Relaxed structures: Al4P3As

In Al4P3As, one As atom in 4 was replaced by Sn or Te. All runs used one cell of 32 atoms, in which the atoms and the lattice relaxed.

Sn substituting for As in Al4P3As (R3m), 1 in 4, relaxed in PBE (VASP):
{"group": "R3m", "cell": {"a": 7.872, "c": 39.094}, "sites": [["Al", "3a", 0, 0, 0.0064], ["Al", "3a", 0, 0, 0.2475], ["Al", "3a", 0, 0, 0.4976], ["Al", "3a", 0, 0, 0.7507], ["Al", "9b", 0.0126, 0.5063, 0.2454], ["Al", "9b", 0.1668, 0.3335, 0.3358], ["Al", "9b", 0.167, 0.334, 0.8322], ["Al", "9b", 0.1677, 0.3354, 0.0844], ["As", "9b", 0.0007, 0.5003, 0.9381], ["P", "3a", 0, 0, 0.1862], ["P", "3a", 0, 0, 0.4374], ["P", "3a", 0, 0, 0.6891], ["P", "9b", 0.0032, 0.5016, 0.1847], ["P", "9b", 0.1668, 0.3336, 0.7709], ["P", "9b", 0.1686, 0.3373, 0.0235], ["Sn", "3a", 0, 0, 0.9402]]}

Te substituting for As in Al4P3As (R3m), 1 in 4, relaxed in PBE (VASP):
{"group": "R3m", "cell": {"a": 7.889, "c": 38.693}, "sites": [["Al", "3a", 0, 0, 0.2488], ["Al", "3a", 0, 0, 0.5014], ["Al", "3a", 0, 0, 0.7532], ["Al", "3a", 0, 0, 0.9917], ["Al", "9b", 0.0001, 0.5, 0.2487], ["Al", "9b", 0.0002, 0.5001, 0.5013], ["Al", "9b", 0.001, 0.5005, 0.9972], ["Al", "9b", 0.1814, 0.3629, 0.0878], ["As", "9b", 0.1691, 0.3381, 0.3949], ["P", "3a", 0, 0, 0.3109], ["P", "3a", 0, 0, 0.5628], ["P", "3a", 0, 0, 0.8145], ["P", "9b", 0, 0.5, 0.5628], ["P", "9b", 0.0035, 0.5018, 0.3106], ["P", "9b", 0.1669, 0.3338, 0.1484], ["Te", "3a", 0, 0, 0.0622]]}

Te substituting for As in Al4P3As (R3m), 1 in 4, relaxed in LDA (GPAW):
{"group": "R3m", "cell": {"a": 7.783, "c": 38.152}, "sites": [["Al", "3a", 0, 0, 0.0081], ["Al", "3a", 0, 0, 0.2469], ["Al", "3a", 0, 0, 0.4986], ["Al", "3a", 0, 0, 0.7512], ["Al", "9b", 0.0286, 0.5143, 0.2458], ["Al", "9b", 0.1668, 0.3335, 0.0846], ["Al", "9b", 0.1668, 0.3337, 0.8321], ["Al", "9b", 0.1673, 0.3346, 0.336], ["As", "9b", 0.0049, 0.5025, 0.9385], ["P", "3a", 0, 0, 0.1856], ["P", "3a", 0, 0, 0.4372], ["P", "3a", 0, 0, 0.689], ["P", "9b", 0.0003, 0.5001, 0.185], ["P", "9b", 0.1667, 0.3334, 0.7705], ["P", "9b", 0.1686, 0.3372, 0.0226], ["Te", "3a", 0, 0, 0.938]]}
